Monoclinic Ta2TiVSi8 from first principles

This crystal was built from Hf2TiVSi8 (Cm; itself made from TiSi2 by substitution) by replacing Hf by Ta.

Structure relaxed by PBEsol in the program VASP. Relaxed separately: the machine-learned potential PET-MAD-S 1.6.

Computing times, on virtual CPUs of a shared server
Method | k-points | One run
PBEsol (VASP) | 9×5×9 | 2.8 min on 8 CPUs
r2SCAN (VASP) | 9×5×9 | 5 min on 12 CPUs
PET-MAD-S 1.6 | n/a | under 1 s on 1 CPU
One run is the wall time to compute the 12-atom cell from scratch, at fixed geometry with those k-points, plus any analysis of its bands, orbitals and charges, which differs between methods.

The density of states is a broadened average over interpolated bands, and can be 20% or more from the value at the Fermi level itself.

Property | PBEsol | PET-MAD-S 1.6
Formation energy (eV/atom) | −0.436 | −0.375
Volume per atom (Å³) | 14.07 | 14.03
Bulk modulus (GPa) | n/a | 149
Density of states within 0.4 eV of E_F (states/eV per atom) | 0.47 | n/a

It has no band gap in PBEsol, and the states at the Fermi level are mainly V d and Ta d.

At 0 K, PET-MAD-S 1.6 finds no imaginary vibration in a supercell of 24 atoms.

data_Ta2TiVSi8
_symmetry_space_group_name_H-M 'Cm'
_symmetry_Int_Tables_number 8
_cell_length_a 15.285
_cell_length_b 3.502
_cell_length_c 7.125
_cell_angle_alpha 90
_cell_angle_beta 117.69
_cell_angle_gamma 90
loop_
_atom_site_label
_atom_site_fract_x
_atom_site_fract_y
_atom_site_fract_z
Si1 0.5612 0 0.4264
Si2 0.4402 0 0.0616
Si3 0.2439 0 0.1236
Si4 0.7471 0 0.3745
Si5 0.5622 0 0.9465
Si6 0.4421 0 0.5704
Si7 0.2513 0 0.6224
Si8 0.7517 0 0.8735
Ti1 0.8951 0 0.7683
V1 0.1088 0 0.2393
Ta1 0.1043 0 0.7256
Ta2 0.8921 0 0.2679